Relaxed structures: NbPd3

In NbPd3, one Pd atom in 27 (site 1 of 2) was replaced by Cd or Sn. All runs used one cell of 36 atoms, in which the atoms and the lattice relaxed.

NbPd3 (I4/mmm), relaxed in HISS:
{"group": "I4/mmm", "cell": {"a": 3.88, "c": 7.989}, "sites": [["Nb", "2a", 0, 0, 0], ["Pd", "2b", 0, 0, 0.5], ["Pd", "4d", 0, 0.5, 0.25]]}

Cd substituting for Pd (site 1 of 2) in NbPd3 (I4/mmm), 1 in 27, relaxed in r2SCAN:
{"group": "I4/mmm", "cell": {"a": 11.761, "c": 8.012}, "sites": [["Cd", "2b", 0, 0, 0.5], ["Nb", "2a", 0, 0, 0], ["Nb", "8h", 0.1737, 0.1737, 0.5], ["Nb", "8i", 0, 0.3344, 0], ["Pd", "4d", 0, 0.5, 0.25], ["Pd", "8h", 0.1655, 0.1655, 0], ["Pd", "8j", 0, 0.3333, 0.5], ["Pd", "16k", 0.1663, 0.3337, 0.25], ["Pd", "16n", 0, 0.1673, 0.2506]]}

Cd substituting for Pd (site 1 of 2) in NbPd3 (I4/mmm), 1 in 27, relaxed in PBEsol:
{"group": "I4/mmm", "cell": {"a": 11.685, "c": 7.955}, "sites": [["Cd", "2b", 0, 0, 0.5], ["Nb", "2a", 0, 0, 0], ["Nb", "8h", 0.1733, 0.1733, 0.5], ["Nb", "8i", 0, 0.3343, 0], ["Pd", "4d", 0, 0.5, 0.25], ["Pd", "8h", 0.1656, 0.1656, 0], ["Pd", "8j", 0, 0.3332, 0.5], ["Pd", "16k", 0.1663, 0.3337, 0.25], ["Pd", "16n", 0, 0.1673, 0.2504]]}

Cd substituting for Pd (site 1 of 2) in NbPd3 (I4/mmm), 1 in 27, relaxed in r2SCAN+SOC:
{"group": "I4/mmm", "cell": {"a": 11.761, "c": 8.011}, "sites": [["Cd", "2b", 0, 0, 0.5], ["Nb", "2a", 0, 0, 0], ["Nb", "8h", 0.1737, 0.1737, 0.5], ["Nb", "8i", 0, 0.3343, 0], ["Pd", "4d", 0, 0.5, 0.25], ["Pd", "8h", 0.1655, 0.1655, 0], ["Pd", "8j", 0, 0.3333, 0.5], ["Pd", "16k", 0.1663, 0.3337, 0.25], ["Pd", "16n", 0, 0.1673, 0.2507]]}

Cd substituting for Pd (site 1 of 2) in NbPd3 (I4/mmm), 1 in 27, relaxed in HSE06:
{"group": "I4/mmm", "cell": {"a": 11.727, "c": 7.986}, "sites": [["Cd", "2b", 0, 0, 0.5], ["Nb", "2a", 0, 0, 0], ["Nb", "8h", 0.1743, 0.1743, 0.5], ["Nb", "8i", 0, 0.3347, 0], ["Pd", "4d", 0, 0.5, 0.25], ["Pd", "8h", 0.1656, 0.1656, 0], ["Pd", "8j", 0, 0.3333, 0.5], ["Pd", "16k", 0.1663, 0.3337, 0.25], ["Pd", "16n", 0, 0.1672, 0.2506]]}

Cd substituting for Pd (site 1 of 2) in NbPd3 (I4/mmm), 1 in 27, relaxed in HISS:
{"group": "I4/mmm", "cell": {"a": 11.709, "c": 7.964}, "sites": [["Cd", "2b", 0, 0, 0.5], ["Nb", "2a", 0, 0, 0], ["Nb", "8h", 0.1744, 0.1744, 0.5], ["Nb", "8i", 0, 0.3348, 0], ["Pd", "4d", 0, 0.5, 0.25], ["Pd", "8h", 0.1655, 0.1655, 0], ["Pd", "8j", 0, 0.3334, 0.5], ["Pd", "16k", 0.1663, 0.3337, 0.25], ["Pd", "16n", 0, 0.1672, 0.2509]]}

Sn substituting for Pd (site 1 of 2) in NbPd3 (I4/mmm), 1 in 27, relaxed in r2SCAN:
{"group": "I4/mmm", "cell": {"a": 11.761, "c": 8.038}, "sites": [["Nb", "2a", 0, 0, 0], ["Nb", "8h", 0.1741, 0.1741, 0.5], ["Nb", "8i", 0, 0.3344, 0], ["Pd", "4d", 0, 0.5, 0.25], ["Pd", "8h", 0.1654, 0.1654, 0], ["Pd", "8j", 0, 0.3342, 0.5], ["Pd", "16k", 0.1665, 0.3335, 0.25], ["Pd", "16n", 0, 0.1684, 0.248], ["Sn", "2b", 0, 0, 0.5]]}

Sn substituting for Pd (site 1 of 2) in NbPd3 (I4/mmm), 1 in 27, relaxed in PBEsol:
{"group": "I4/mmm", "cell": {"a": 11.69, "c": 7.978}, "sites": [["Nb", "2a", 0, 0, 0], ["Nb", "8h", 0.1739, 0.1739, 0.5], ["Nb", "8i", 0, 0.3345, 0], ["Pd", "4d", 0, 0.5, 0.25], ["Pd", "8h", 0.1654, 0.1654, 0], ["Pd", "8j", 0, 0.334, 0.5], ["Pd", "16k", 0.1665, 0.3335, 0.25], ["Pd", "16n", 0, 0.1684, 0.2482], ["Sn", "2b", 0, 0, 0.5]]}

Sn substituting for Pd (site 1 of 2) in NbPd3 (I4/mmm), 1 in 27, relaxed in r2SCAN+SOC:
{"group": "I4/mmm", "cell": {"a": 11.762, "c": 8.036}, "sites": [["Nb", "2a", 0, 0, 0], ["Nb", "8h", 0.1741, 0.1741, 0.5], ["Nb", "8i", 0, 0.3344, 0], ["Pd", "4d", 0, 0.5, 0.25], ["Pd", "8h", 0.1654, 0.1654, 0], ["Pd", "8j", 0, 0.3342, 0.5], ["Pd", "16k", 0.1665, 0.3335, 0.25], ["Pd", "16n", 0, 0.1684, 0.248], ["Sn", "2b", 0, 0, 0.5]]}

Sn substituting for Pd (site 1 of 2) in NbPd3 (I4/mmm), 1 in 27, relaxed in HSE06:
{"group": "I4/mmm", "cell": {"a": 11.727, "c": 8.011}, "sites": [["Nb", "2a", 0, 0, 0], ["Nb", "8h", 0.1747, 0.1747, 0.5], ["Nb", "8i", 0, 0.3343, 0], ["Pd", "4d", 0, 0.5, 0.25], ["Pd", "8h", 0.1655, 0.1655, 0], ["Pd", "8j", 0, 0.3345, 0.5], ["Pd", "16k", 0.1665, 0.3335, 0.25], ["Pd", "16n", 0, 0.1683, 0.2483], ["Sn", "2b", 0, 0, 0.5]]}

Sn substituting for Pd (site 1 of 2) in NbPd3 (I4/mmm), 1 in 27, relaxed in HISS:
{"group": "I4/mmm", "cell": {"a": 11.707, "c": 7.989}, "sites": [["Nb", "2a", 0, 0, 0], ["Nb", "8h", 0.1747, 0.1747, 0.5], ["Nb", "8i", 0, 0.3343, 0], ["Pd", "4d", 0, 0.5, 0.25], ["Pd", "8h", 0.1655, 0.1655, 0], ["Pd", "8j", 0, 0.3347, 0.5], ["Pd", "16k", 0.1665, 0.3335, 0.25], ["Pd", "16n", 0, 0.1682, 0.2486], ["Sn", "2b", 0, 0, 0.5]]}
